Relaxed structures: Sc2ZrIn

In Sc2ZrIn, every In atom was replaced by Mg, Zn or Ga. Each began in the structure of Sc2ZrIn, and the atoms and the lattice relaxed within its symmetry.

Sc2ZrIn (Pmmm), relaxed in r2SCAN (our DFT code):
{"group": "Pmmm", "cell": {"a": 3.259, "b": 4.426, "c": 6.41}, "sites": [["In", "1h", 0.5, 0.5, 0.5], ["Sc", "2q", 0, 0, 0.245], ["Zr", "1f", 0.5, 0.5, 0]]}

Sc2ZrIn (Pmmm), relaxed in MS-B86bl (VASP):
{"group": "Pmmm", "cell": {"a": 3.266, "b": 4.443, "c": 6.45}, "sites": [["In", "1h", 0.5, 0.5, 0.5], ["Sc", "2q", 0, 0, 0.2447], ["Zr", "1f", 0.5, 0.5, 0]]}

Sc2ZrIn (Pmmm), relaxed in LDA (SIESTA):
{"group": "Pmmm", "cell": {"a": 3.157, "b": 4.252, "c": 6.353}, "sites": [["In", "1h", 0.5, 0.5, 0.5], ["Sc", "2q", 0, 0, 0.247], ["Zr", "1f", 0.5, 0.5, 0]]}

Sc2ZrMg (Pmmm), relaxed in r2SCAN (our DFT code):
{"group": "Pmmm", "cell": {"a": 3.225, "b": 4.533, "c": 6.514}, "sites": [["Mg", "1h", 0.5, 0.5, 0.5], ["Sc", "2q", 0, 0, 0.2394], ["Zr", "1f", 0.5, 0.5, 0]]}

Sc2ZrMg (Pmmm), relaxed in MS-B86bl (VASP):
{"group": "Pmmm", "cell": {"a": 3.242, "b": 4.545, "c": 6.58}, "sites": [["Mg", "1h", 0.5, 0.5, 0.5], ["Sc", "2q", 0, 0, 0.2386], ["Zr", "1f", 0.5, 0.5, 0]]}

Sc2ZrMg (Pmmm), relaxed in LDA (SIESTA):
{"group": "Pmmm", "cell": {"a": 3.151, "b": 4.348, "c": 6.384}, "sites": [["Mg", "1h", 0.5, 0.5, 0.5], ["Sc", "2q", 0, 0, 0.2379], ["Zr", "1f", 0.5, 0.5, 0]]}

Sc2ZrZn (P4/mmm), relaxed in PBEsol (our DFT code):
{"group": "P4/mmm", "cell": {"a": 3.198, "c": 7.951}, "sites": [["Sc", "2g", 0, 0, 0.2762], ["Zn", "1d", 0.5, 0.5, 0.5], ["Zr", "1c", 0.5, 0.5, 0]]}

Sc2ZrZn (P4/mmm), relaxed in MS-B86bl (VASP):
{"group": "P4/mmm", "cell": {"a": 3.262, "c": 8.099}, "sites": [["Sc", "2g", 0, 0, 0.2784], ["Zn", "1d", 0.5, 0.5, 0.5], ["Zr", "1c", 0.5, 0.5, 0]]}

Sc2ZrZn (P4/mmm), relaxed in LDA (SIESTA):
{"group": "P4/mmm", "cell": {"a": 3.154, "c": 7.799}, "sites": [["Sc", "2g", 0, 0, 0.2768], ["Zn", "1d", 0.5, 0.5, 0.5], ["Zr", "1c", 0.5, 0.5, 0]]}

Sc2ZrGa (Pmmm), unstable to distortion according to a learned potential, relaxed in r2SCAN (our DFT code):
{"group": "Pmmm", "cell": {"a": 3.199, "b": 4.017, "c": 6.531}, "sites": [["Ga", "1h", 0.5, 0.5, 0.5], ["Sc", "2q", 0, 0, 0.2694], ["Zr", "1f", 0.5, 0.5, 0]]}

Sc2ZrGa (Pmmm), unstable to distortion according to a learned potential, relaxed in LDA (SIESTA):
{"group": "Pmmm", "cell": {"a": 3.112, "b": 3.913, "c": 6.389}, "sites": [["Ga", "1h", 0.5, 0.5, 0.5], ["Sc", "2q", 0, 0, 0.2686], ["Zr", "1f", 0.5, 0.5, 0]]}
